Relaxed structures: VRu

Films of VRu with (110) faces were cut to different thicknesses. Each has the bulk's composition, and bare surfaces. The in-plane lattice was held at the bulk's, and all atoms relaxed.

The (110) surface of VRu (Pm-3m), 6.3 Å film, relaxed in r2SCAN:
6
Lattice="2.986 0 0 0 4.2228 0 0 0 17.2009" pbc="T T F"
V 0 2.111 6.42
Ru 1.493 0 6.641
V 0 0 8.6
Ru 1.493 2.111 8.6
Ru 1.493 0 10.56
V 0 2.111 10.78

The (110) surface of VRu (Pm-3m), 6.3 Å film, relaxed in PBEsol:
6
Lattice="2.9705 0 0 0 4.2009 0 0 0 17.2009" pbc="T T F"
V 0 2.1 6.439
Ru 1.485 0 6.644
V 0 0 8.6
Ru 1.485 2.1 8.6
Ru 1.485 0 10.557
V 0 2.1 10.762

The (110) surface of VRu (Pm-3m), 6.3 Å film, relaxed in r2SCAN+SOC:
6
Lattice="2.9862 0 0 0 4.2232 0 0 0 17.2009" pbc="T T F"
V 0 2.112 6.42
Ru 1.493 0 6.64
V 0 0 8.6
Ru 1.493 2.112 8.6
Ru 1.493 0 10.561
V 0 2.112 10.78

The (110) surface of VRu (Pm-3m), 10.5 Å film, relaxed in r2SCAN:
10
Lattice="2.986 0 0 0 4.2228 0 0 0 21.4019" pbc="T T F"
V 0 2.111 6.397
Ru 1.493 0 6.617
V 0 0 8.521
Ru 1.493 2.111 8.614
Ru 1.493 0 10.701
V 0 2.111 10.701
Ru 1.493 2.111 12.788
V 0 0 12.881
Ru 1.493 0 14.785
V 0 2.111 15.005

The (110) surface of VRu (Pm-3m), 10.5 Å film, relaxed in PBEsol:
10
Lattice="2.9705 0 0 0 4.2009 0 0 0 21.4019" pbc="T T F"
V 0 2.1 6.429
Ru 1.485 0 6.629
V 0 0 8.536
Ru 1.485 2.1 8.621
Ru 1.485 0 10.701
V 0 2.1 10.701
Ru 1.485 2.1 12.781
V 0 0 12.866
Ru 1.485 0 14.773
V 0 2.1 14.973

The (110) surface of VRu (Pm-3m), 10.5 Å film, relaxed in r2SCAN+SOC:
10
Lattice="2.9862 0 0 0 4.2232 0 0 0 21.4019" pbc="T T F"
V 0 2.112 6.397
Ru 1.493 0 6.615
V 0 0 8.52
Ru 1.493 2.112 8.614
Ru 1.493 0 10.701
V 0 2.112 10.701
Ru 1.493 2.112 12.788
V 0 0 12.882
Ru 1.493 0 14.786
V 0 2.112 15.005
